Computed properties of Hf3TiPt18In2 (I4mm)

Hf3TiPt18In2 was modelled from Ti2Pt9In (P4/mmm) by replacing 75% of the Ti by Hf in an ordered pattern.

How was it computed?
VASP relaxed the cell in r2SCAN, with PBE PAW potentials (Ti_sv, In_d, Hf_pv, Pt), a 450 eV cutoff, Gaussian smearing of 0.1 eV. A copy was also relaxed with the machine-learned potential PET-OMAD-S.

Computing times, on virtual CPUs of a shared Intel Xeon server
Method | k-points | One run
r2SCAN (VASP) | 5×5×5 | 3.1 min on 12 CPUs
OFR2 (VASP) | 5×5×5 | 3.1 min on 8 CPUs
PET-OMAD-S | n/a | under 1 s on 1 CPU
One run is the wall time to compute the 24-atom cell from scratch, at fixed geometry with those k-points, plus any analysis of its bands, orbitals and charges, which differs between methods.

The density of states is a broadened average over interpolated bands, and can be 20% or more from the value at the Fermi level itself.

Where are the atoms?
data_Hf3TiPt18In2
_symmetry_space_group_name_H-M 'I4mm'
_symmetry_Int_Tables_number 107
_cell_length_a 5.652
_cell_length_b 5.652
_cell_length_c 23.956
_cell_angle_alpha 90
_cell_angle_beta 90
_cell_angle_gamma 90
loop_
_atom_site_label
_atom_site_fract_x
_atom_site_fract_y
_atom_site_fract_z
Hf1 0 0 0.1668
Hf2 0 0 0.6661
Hf3 0 0 0.3338
Ti1 0 0 0.8353
In1 0 0 0
In2 0 0 0.4988
Pt1 0 0.5 0.4994
Pt2 0.2521 0.2521 0.2512
Pt3 0 0.5 0.1681
Pt4 0 0.5 0.3324
Pt5 0.2501 0.2501 0.0858
Pt6 0.2526 0.2526 0.4129

What does the calculation predict?
Formation energy (eV/atom): r2SCAN gives −0.918, PET-OMAD-S gives −0.847
Volume per atom (Å³): r2SCAN gives 15.95, PET-OMAD-S gives 15.65
Bulk modulus (GPa): PET-OMAD-S gives 216
Density of states within 0.4 eV of E_F (states/eV per atom): r2SCAN gives 0.39

It has no band gap in r2SCAN, and the states at the Fermi level are mainly Pt d.

What is known of its stability?
At 0 K, PET-OMAD-S finds no imaginary vibration at the zone centre.